Relaxed structures: NbReS2Se2

In NbReS2Se2, every Re atom was replaced by Mo or Pt. Each began in the structure of NbReS2Se2, and the atoms and the lattice relaxed within its symmetry.

NbReS2Se2 (P-6m2), spin-polarized, unstable to distortion according to a learned potential, relaxed in r2SCAN+D3(BJ) (VASP):
{"group": "P-6m2", "cell": {"a": 3.341, "c": 12.083}, "sites": [["Nb", "1a", 0, 0, 0], ["Re", "1d", "1/3", "2/3", 0.5], ["S", "2h", "1/3", "2/3", 0.1279], ["Se", "2g", 0, 0, 0.3674]]}

NbMoS2Se2 (P-6m2), relaxed in r2SCAN+D3(BJ) (VASP):
{"group": "P-6m2", "cell": {"a": 3.318, "c": 12.503}, "sites": [["Mo", "1d", "1/3", "2/3", 0.5], ["Nb", "1a", 0, 0, 0], ["S", "2h", "1/3", "2/3", 0.1244], ["Se", "2g", 0, 0, 0.3681]]}

NbPtS2Se2 (P-6m2), relaxed in rev-vdW-DF2 (VASP):
{"group": "P-6m2", "cell": {"a": 3.411, "c": 11.823}, "sites": [["Nb", "1a", 0, 0, 0], ["Pt", "1d", "1/3", "2/3", 0.5], ["S", "2h", "1/3", "2/3", 0.1297], ["Se", "2g", 0, 0, 0.3632]]}
